Tetragonal Rb2AgCl7 from first principles

Rb2AgCl7 was derived from Cs2AgCl7 (C2/m) by replacing Cs by Rb.

We optimised the atoms and lattice with plane-wave r2SCAN in our DFT code, keeping the symmetry. We then ran G0W0@HSE06 (VASP) on the result. For comparison we relaxed it with PBEsol (our DFT code) and the machine-learned potential PET-MAD-S 1.6+D3(BJ).

Computing times, on virtual CPUs of a shared AMD EPYC server
Method | k-points | One run
r2SCAN (our DFT code) | 4×4×4 | 34 s on 1 CPU
PBEsol (our DFT code) | 4×4×4 | 24 s on 1 CPU
TM (VASP) | 4×4×4 | not given
HSE06 (our DFT code) | 2×2×2 | 34 s on 1 CPU
RS-DDH (our DFT code) | 2×2×2 | 36 s on 1 CPU
G0W0@HSE06 (VASP) | 2×2×2 | not given
evGW@r2SCAN (VASP) | 2×2×2 | not given
PET-MAD-S 1.6+D3(BJ) | n/a | under 1 s on 1 CPU
One run is the wall time to compute the 10-atom cell from scratch, at fixed geometry with those k-points, plus any analysis of its bands, orbitals and charges, which differs between methods. One run of RS-DDH (our DFT code) leaves out the run for its permittivity.

A machine-learned potential finds that this structure, once disturbed, distorts and gains at least 23 meV per atom. The G0W0@HSE06 gap is rough, as its basis and k-mesh aren't fully converged.

The crystal is tetragonal, I4/mmm (No. 139), with a = 7.589 Å, c = 10.387 Å. Its sites are Cl 2b (0, 0, 1/2), 4e (0, 0, 0.2800), 8h (0.217, 0.217, 0); Ag 2a (0, 0, 0); Rb 4d (0, 1/2, 1/4). Ag has 6 Cl at 2.33 to 2.91 Å.

At 0 K, r2SCAN finds it unstable, with imaginary vibration at the zone centre (down to 28i cm⁻¹).

Method | Band gap (eV) | Formation energy (eV/atom) | Volume per atom (Å³) | Harmonic-mean electron mass (m_e)
r2SCAN | 1.03 | −1.119 | 29.91 | 0.468
G0W0@HSE06 | 2.81 | n/a | n/a | n/a
PBEsol | 0.86 | −1.001 | 28.67 | 0.358
PET-MAD-S 1.6+D3(BJ) | n/a | −1.169 | 29.39 | n/a

In r2SCAN the gap is nearly direct; the valence edge is mainly Cl p; the conduction edge is mainly Cl p and Ag d. evGW@r2SCAN tends to overestimate gaps. The self-consistent evGW@r2SCAN in the program VASP gives a band gap of 2.85 eV. r2SCAN+D4 in our DFT code has no result, as its dispersion term jumps near this geometry.